Relaxed structures: SnZnSSe

Superlattices of SnZnSSe and SnZnTeSe were built with (0001) interfaces. Each has n planes of S and then n of Te, and n was varied. Indices refer to the conventional cell of the ordered crystal (P3m1). Each stands free: its atoms and lattice relaxed, so the two kinds of layer share one in-plane lattice. The two pure crystals are given unstrained, in the same structure.

Sn2Zn2TeSSe2 (P3m1), 1 + 1 superlattice, relaxed in rev-vdW-DF2 (VASP):
{"group": "P3m1", "cell": {"a": 4.024, "c": 15.992}, "sites": [["S", "1b", "1/3", "2/3", 0.6377], ["Se", "1a", 0, 0, 0.8233], ["Se", "1b", "1/3", "2/3", 0.3417], ["Sn", "1b", "1/3", "2/3", 0.9148], ["Sn", "1c", "2/3", "1/3", 0.4343], ["Te", "1a", 0, 0, 0.1485], ["Zn", "1b", "1/3", "2/3", 0.0843], ["Zn", "1c", "2/3", "1/3", 0.6154]]}

Sn2Zn2TeSSe2 (P3m1), 2 + 2 superlattice, relaxed in r2SCAN+rVV10 (VASP):
{"group": "P3m1", "cell": {"a": 3.997, "c": 32.007}, "sites": [["S", "1a", 0, 0, 0.5732], ["S", "1b", "1/3", "2/3", 0.8134], ["Se", "1a", 0, 0, 0.4276], ["Se", "1a", 0, 0, 0.9075], ["Se", "1b", "1/3", "2/3", 0.1666], ["Se", "1b", "1/3", "2/3", 0.6676], ["Sn", "1b", "1/3", "2/3", 0.4733], ["Sn", "1b", "1/3", "2/3", 0.9526], ["Sn", "1c", "2/3", "1/3", 0.2118], ["Sn", "1c", "2/3", "1/3", 0.7131], ["Te", "1a", 0, 0, 0.0672], ["Te", "1b", "1/3", "2/3", 0.3269], ["Zn", "1b", "1/3", "2/3", 0.0361], ["Zn", "1b", "1/3", "2/3", 0.5639], ["Zn", "1c", "2/3", "1/3", 0.2957], ["Zn", "1c", "2/3", "1/3", 0.8036]]}

Sn2Zn2TeSSe2 (P3m1), 2 + 2 superlattice, relaxed in rev-vdW-DF2 (VASP):
{"group": "P3m1", "cell": {"a": 4.03, "c": 31.925}, "sites": [["S", "1a", 0, 0, 0.5731], ["S", "1b", "1/3", "2/3", 0.8135], ["Se", "1a", 0, 0, 0.4259], ["Se", "1a", 0, 0, 0.9073], ["Se", "1b", "1/3", "2/3", 0.1654], ["Se", "1b", "1/3", "2/3", 0.6659], ["Sn", "1b", "1/3", "2/3", 0.4724], ["Sn", "1b", "1/3", "2/3", 0.9531], ["Sn", "1c", "2/3", "1/3", 0.2114], ["Sn", "1c", "2/3", "1/3", 0.712], ["Te", "1a", 0, 0, 0.0698], ["Te", "1b", "1/3", "2/3", 0.3281], ["Zn", "1b", "1/3", "2/3", 0.038], ["Zn", "1b", "1/3", "2/3", 0.5644], ["Zn", "1c", "2/3", "1/3", 0.2963], ["Zn", "1c", "2/3", "1/3", 0.8034]]}

SnZnTeSe (P3m1), relaxed in r2SCAN+rVV10 (VASP):
{"group": "P3m1", "cell": {"a": 4.176, "c": 16.074}, "sites": [["Se", "1a", 0, 0, 0.84], ["Se", "1c", "2/3", "1/3", 0.3399], ["Sn", "1b", "1/3", "2/3", 0.4239], ["Sn", "1c", "2/3", "1/3", 0.9238], ["Te", "1a", 0, 0, 0.1439], ["Te", "1c", "2/3", "1/3", 0.6434], ["Zn", "1b", "1/3", "2/3", 0.5925], ["Zn", "1c", "2/3", "1/3", 0.0926]]}

SnZnTeSe (P3m1), relaxed in rev-vdW-DF2 (VASP):
{"group": "P3m1", "cell": {"a": 4.216, "c": 15.988}, "sites": [["Se", "1a", 0, 0, 0.8373], ["Se", "1c", "2/3", "1/3", 0.3371], ["Sn", "1b", "1/3", "2/3", 0.4224], ["Sn", "1c", "2/3", "1/3", 0.9225], ["Te", "1a", 0, 0, 0.1466], ["Te", "1c", "2/3", "1/3", 0.6458], ["Zn", "1b", "1/3", "2/3", 0.594], ["Zn", "1c", "2/3", "1/3", 0.0943]]}
